Crystal record: MnPTe3 (C2)

This crystal was derived from MnPS3 (C2/m) by replacing S by Te.

rev-vdW-DF2: plane-wave DFT (VASP), gave the structure

Computing times, on virtual CPUs of a shared server
Method | k-points | One run
rev-vdW-DF2 (VASP) | 5×5×4 | 2.9 min on 12 CPUs
r2SCAN0 (VASP) | 3×3×2 | 29 min on 8 CPUs
One run is the wall time to compute the 10-atom cell from scratch, at fixed geometry with those k-points, plus any analysis of its bands, orbitals and charges, which differs between methods.

The cell's proportions changed by 22% as it relaxed. To within 0.02 Å, the relaxed crystal has the higher symmetry C2/m. In a test of crystals so near a higher symmetry, about one in twenty had stopped over 1 meV per atom short of its minimum. The formation energy's elemental references include antiferromagnetic fcc Mn and orthorhombic P. Bulk MnPTe3 was computed with one antiparallel order, which can lower its symmetry. At its relaxed geometry under rev-vdW-DF2, the parallel order ends about 155 meV per magnetic atom higher, and no other order was tried.

The crystal is monoclinic (C2). Its primitive cell in JSON:
{"lattice_angstrom": [[2.9963, 5.9612, 0.0043], [-6.6602, 0.3935, 0.0043], [1.2055, -2.0908, 6.3989]], "species": ["P", "P", "Te", "Te", "Te", "Te", "Te", "Te", "Mn", "Mn"], "fractional": [[0.0538, 0.0538, 0.172], [0.9462, 0.9462, 0.828], [0.4581, 0.0846, 0.2277], [0.9154, 0.5419, 0.7723], [0.3154, 0.3153, 0.7203], [0.6847, 0.6846, 0.2797], [0.5436, 0.9179, 0.7717], [0.0821, 0.4564, 0.2283], [0.3476, 0.6524, 0.0], [0.6531, 0.3469, 0.0]]}

Property | rev-vdW-DF2
Formation energy (eV/atom) | −0.001
Spin moment per atom (μB) | 0.01
Volume per atom (Å³) | 26.17

It has no band gap in rev-vdW-DF2. LDA+U in the program Quantum ESPRESSO has no result, as it relaxes the crystal to another structure.